Relaxed structures: PtSTe

In a sheet of PtSTe, every Pt atom was replaced by V, Nb, W or Re. Each began in the structure of PtSTe, and the atoms and the in-plane lattice relaxed within its symmetry.

A sheet of PtSTe, relaxed in PBEsol (GPAW) (doubtful):
3
Lattice="3.6268 0 0 -1.8134 3.1409 0 0 0 16.0679" pbc="T T F"
S 0 2.094 6.585
Pt 1.813 1.047 7.869
Te 0 2.094 9.514

A sheet of VSTe, spin-polarized, relaxed in PBEsol (GPAW) (doubtful):
3
Lattice="3.3375 0 0 -1.6687 2.8903 0 0 0 16.093" pbc="T T F"
S 0 1.927 6.455
V 1.669 0.963 7.762
Te 0 1.927 9.64

A sheet of NbSTe, held on the lattice of PtSTe, relaxed in PBEsol (GPAW) (doubtful):
3
Lattice="3.6302 0 0 -1.8151 3.1439 0 0 0 16.0679" pbc="T T F"
S 0 2.096 6.474
Nb 1.815 1.048 7.795
Te 0 2.096 9.699
